Relaxed structures: MnPtNi2N

In MnPtNi2N, every Mn atom was replaced by Fe, Co or Zn. Each began in the structure of MnPtNi2N, and the atoms and the lattice relaxed within its symmetry.

MnPtNi2N (P4/mmm), spin-polarized, relaxed in LDA (VASP):
{"group": "P4/mmm", "cell": {"a": 3.748, "c": 3.757}, "sites": [["Mn", "1a", 0, 0, 0], ["N", "1b", 0, 0, 0.5], ["Ni", "2e", 0, 0.5, 0.5], ["Pt", "1c", 0.5, 0.5, 0]]}

MnPtNi2N (P4/mmm), spin-polarized, relaxed in HSE06 (our DFT code) (doubtful):
{"group": "P4/mmm", "cell": {"a": 3.873, "c": 7.762}, "sites": [["Mn", "1a", 0, 0, 0], ["Mn", "1b", 0, 0, 0.5], ["N", "2g", 0, 0, 0.2535], ["Ni", "4i", 0, 0.5, 0.2434], ["Pt", "1c", 0.5, 0.5, 0], ["Pt", "1d", 0.5, 0.5, 0.5]]}

FePtNi2N (P4/mmm), spin-polarized, not the ground state, relaxed in LDA (VASP):
{"group": "P4/mmm", "cell": {"a": 3.753, "c": 3.709}, "sites": [["Fe", "1a", 0, 0, 0], ["N", "1b", 0, 0, 0.5], ["Ni", "2e", 0, 0.5, 0.5], ["Pt", "1c", 0.5, 0.5, 0]]}

FePtNi2N (P4/mmm), spin-polarized, not the ground state, relaxed in r2SCAN (our DFT code) (doubtful):
{"group": "P4/mmm", "cell": {"a": 3.785, "c": 7.699}, "sites": [["Fe", "1a", 0, 0, 0], ["Fe", "1b", 0, 0, 0.5], ["N", "2g", 0, 0, 0.2502], ["Ni", "4i", 0, 0.5, 0.2484], ["Pt", "1c", 0.5, 0.5, 0], ["Pt", "1d", 0.5, 0.5, 0.5]]}

FePtNi2N (P4/mmm), spin-polarized, not the ground state, relaxed in HSE06 (our DFT code) (doubtful):
{"group": "P4/mmm", "cell": {"a": 3.838, "c": 7.774}, "sites": [["Fe", "1a", 0, 0, 0], ["Fe", "1b", 0, 0, 0.5], ["N", "2g", 0, 0, 0.2502], ["Ni", "4i", 0, 0.5, 0.2448], ["Pt", "1c", 0.5, 0.5, 0], ["Pt", "1d", 0.5, 0.5, 0.5]]}

CoPtNi2N (P4/mmm), spin-polarized, not the ground state, relaxed in LDA (VASP):
{"group": "P4/mmm", "cell": {"a": 3.757, "c": 7.279}, "sites": [["Co", "1a", 0, 0, 0], ["Co", "1b", 0, 0, 0.5], ["N", "2g", 0, 0, 0.2501], ["Ni", "4i", 0, 0.5, 0.2498], ["Pt", "1c", 0.5, 0.5, 0], ["Pt", "1d", 0.5, 0.5, 0.5]]}

ZnPtNi2N (P4/mmm), relaxed in LDA (VASP):
{"group": "P4/mmm", "cell": {"a": 3.673, "c": 4.04}, "sites": [["N", "1b", 0, 0, 0.5], ["Ni", "2e", 0, 0.5, 0.5], ["Pt", "1c", 0.5, 0.5, 0], ["Zn", "1a", 0, 0, 0]]}

ZnPtNi2N (P4/mmm), relaxed in r2SCAN (our DFT code):
{"group": "P4/mmm", "cell": {"a": 3.728, "c": 4.063}, "sites": [["N", "1b", 0, 0, 0.5], ["Ni", "2e", 0, 0.5, 0.5], ["Pt", "1c", 0.5, 0.5, 0], ["Zn", "1a", 0, 0, 0]]}

ZnPtNi2N (P4/mmm), relaxed in HSE06 (our DFT code):
{"group": "P4/mmm", "cell": {"a": 3.756, "c": 4.012}, "sites": [["N", "1b", 0, 0, 0.5], ["Ni", "2e", 0, 0.5, 0.5], ["Pt", "1c", 0.5, 0.5, 0], ["Zn", "1a", 0, 0, 0]]}
